YBiH2O4 (Pm)

YBiH2O4 was derived from LaHO2 (P21/m) by making a 1 + 1 superlattice of La and Y (010) planes (on the ordered crystal's own axes), then replacing La by Bi.

How was it computed?
PBEsol: plane-wave DFT (VASP), gave the structure
G0W0@PBE: many-body GW (VASP), at the PBEsol geometry
MACE-MPA-0: machine-learned potential, relaxed for itself

Computing times, on virtual CPUs of a shared server
Method | k-points | One run
PBEsol (VASP) | 7×7×5 | not given
r2SCAN (GPAW) | 7×7×5 | 3.8 min on 8 CPUs
HSE06 (VASP) | 4×4×3 | not given
G0W0@PBE (VASP) | 3×3×2 | not given
MACE-MPA-0 | n/a | under 1 s on 1 CPU
One run is the wall time to compute the 8-atom cell from scratch, at fixed geometry with those k-points, plus any analysis of its bands, orbitals and charges, which differs between methods.

The G0W0@PBE gap is rough, as its k-mesh is coarse. Spin-orbit coupling is left out of the properties listed below, though the crystal holds Bi.

Where are the atoms?
The crystal is monoclinic (Pm). Its primitive cell in JSON:
{"lattice_angstrom": [[1.3117, -4.1284, 0.0], [0.0, 0.0, 3.6492], [-6.1836, 0.0717, 0.0]], "species": ["H", "H", "O", "O", "O", "O", "Y", "Bi"], "fractional": [[0.9961, 0.25, 0.0803], [0.0141, 0.75, 0.9423], [0.759, 0.25, 0.5291], [0.2293, 0.75, 0.4383], [0.7689, 0.25, 0.078], [0.2451, 0.75, 0.9555], [0.6651, 0.75, 0.2969], [0.3225, 0.25, 0.6795]]}

What is known of its stability?
At 0 K, MACE-MPA-0 finds it unstable, with imaginary vibration in a supercell of 64 atoms (down to 109i cm⁻¹).

What does the calculation predict?
Band gap (eV): PBEsol gives 2.62, G0W0@PBE gives 3.82
Formation energy (eV/atom): PBEsol gives −1.982, MACE-MPA-0 gives −2.051
Volume per atom (Å³): PBEsol gives 11.60, MACE-MPA-0 gives 12.21
Bulk modulus (GPa): MACE-MPA-0 gives 91
Harmonic-mean electron mass (m_e): PBEsol gives 0.521

In PBEsol the gap is indirect; the valence edge is mainly O p.